Relaxed structures: In4P3As

Shear strain was applied to In4P3As between [100] and [001]. The strain is the decrease of the right angle between them, in hundredths of a radian. Indices refer to the conventional cell of the ordered crystal (Amm2). On the cubic axes of the simpler crystal in which P and As aren't told apart, [001] is of the type <100> and [100] is of the type <110>. Only the atoms relaxed in the strained cells.

In4P3As (Amm2), +1.5% shear strain between [100] and [001], relaxed in PBE (VASP):
{"group": "Cm", "cell": {"a": 12.023, "b": 8.508, "c": 4.255, "beta": 90.86}, "sites": [["As", "2a", 0.1254, 0.5, 0.5028], ["In", "2a", 0.0003, 0, 0.9984], ["In", "2a", 0.4954, 0, 0.9992], ["In", "4b", 0.2521, 0.2452, 0.4979], ["P", "2a", 0.1248, 0, 0.5014], ["P", "4b", 0.375, 0.2506, 0.0012]]}

In4P3As (Amm2), +3% shear strain between [100] and [001], relaxed in PBE (VASP):
{"group": "Cm", "cell": {"a": 12.024, "b": 8.508, "c": 4.255, "beta": 91.72}, "sites": [["As", "2a", 0.1255, 0.5, 0.5056], ["In", "2a", 0.0002, 0, 0.9968], ["In", "2a", 0.4954, 0, 0.9984], ["In", "4b", 0.252, 0.2451, 0.4958], ["P", "2a", 0.1248, 0, 0.5028], ["P", "4b", 0.375, 0.2505, 0.0024]]}

In4P3As (Amm2), +4.5% shear strain between [100] and [001], relaxed in PBE (VASP):
{"group": "Cm", "cell": {"a": 12.026, "b": 8.508, "c": 4.256, "beta": 92.58}, "sites": [["As", "2a", 0.1257, 0.5, 0.5085], ["In", "2a", 0.0001, 0, 0.9951], ["In", "2a", 0.4954, 0, 0.9976], ["In", "4b", 0.252, 0.2451, 0.4936], ["P", "2a", 0.1248, 0, 0.5042], ["P", "4b", 0.375, 0.2505, 0.0038]]}
